Crystal record: BaB2HfO6 (R-3c)

The starting structure is Crystallography Open Database 1562044.

How was it computed?
Structure relaxed by r2SCAN in our DFT code. Also run on that structure: the hybrid HSE06 (VASP). Relaxed separately: PBEsol (our DFT code).

Computing times, on virtual CPUs of a shared AMD EPYC server
Method | k-points | One run
r2SCAN (our DFT code) | 5×5×5 | 73 s on 1 CPU
PBEsol (our DFT code) | 5×5×5 | 46 s on 1 CPU
TASK (GPAW) | 5×5×5 | not given
r2SCAN+D3(BJ) (our DFT code) | 5×5×5 | 95 s on 2 CPUs
HSE06 (VASP) | 3×3×3 | not given
DD-PBE0 (our DFT code) | 3×3×3 | 58 s on 2 CPUs
HSE06+BSE (VASP) | 5×5×5 | not given
One run is the wall time to compute the 20-atom cell from scratch, at fixed geometry with those k-points, plus any analysis of its bands, orbitals and charges, which differs between methods. One run of DD-PBE0 (our DFT code) leaves out the run for its permittivity. The time of a method with +BSE in its name includes its semilocal bands and screening, but not the run whose gap it borrows.

Where are the atoms?
The crystal is trigonal (R-3c). Its primitive cell in extended XYZ format, in Å:
20
Lattice="-2.5772 4.4639 0 2.5772 4.4639 0 2.5772 -1.488 -11.3177" pbc="T T T"
B 2.577 4.464 -3.99
B 2.577 1.488 -9.649
B 0 5.952 -1.585
B 0 2.976 -7.244
O -0.296 4.613 -1.556
O 1.566 2.414 -1.556
O 1.308 6.365 -1.556
O 1.011 3.902 -7.215
O 3.847 3.389 -7.215
O 0.296 1.637 -7.215
O 1.566 0.562 -9.678
O 2.281 2.827 -9.678
O 1.308 5.539 -9.678
O 0.296 1.339 -4.019
O 1.27 4.051 -4.019
O 1.011 8.002 -4.019
Ba 0 2.976 -11.276
Ba 0 5.952 -5.617
Hf 2.577 4.464 -8.447
Hf 0 2.976 -2.788

What does the calculation predict?
Property | r2SCAN | HSE06 | PBEsol
Band gap (eV) | 5.40 | 6.54 | 4.81
Formation energy (eV/atom) | −3.208 | n/a | −3.019
Volume per atom (Å³) | 13.02 | n/a | 12.87
Mean static permittivity | 11.8 | n/a | 12.7
Bulk modulus (GPa) | n/a | n/a | 99
Harmonic-mean electron mass (m_e) | 1.196 | n/a | 1.112

In r2SCAN the gap is direct; the valence edge is mainly O p; the conduction edge is mainly Hf d and B p. All-electron LDA in the program Elk has no result, as it failed a test of convergence. Excitons were added by the Bethe-Salpeter equation (HSE06+BSE, in VASP), on PBEsol bands moved rigidly to the gap of HSE06. In tests, such excitons' binding energies lay up to 35% above those of published calculations. The ions are held still. In a polar crystal their screening weakens the real binding, at times severalfold if it is well under 1 eV. The equation's k-mesh and limited bands can put its refractive index 5% off, or 10% near the absorption edge. HSE06's gap is often 1 to 3 eV too narrow in a wide-gap crystal, and about 1 eV in a thin film, which puts the excitons too low by as much, and an index up to 15% too high. In HSE06+BSE, the lowest direct exciton's binding energy is 0.90 eV and the mean refractive index at 589 nm is 1.83. The binding energy counts from the smallest direct gap, and that exciton is dark or weak.

What is known of its stability?
At 0 K, r2SCAN finds no imaginary vibration at the zone centre.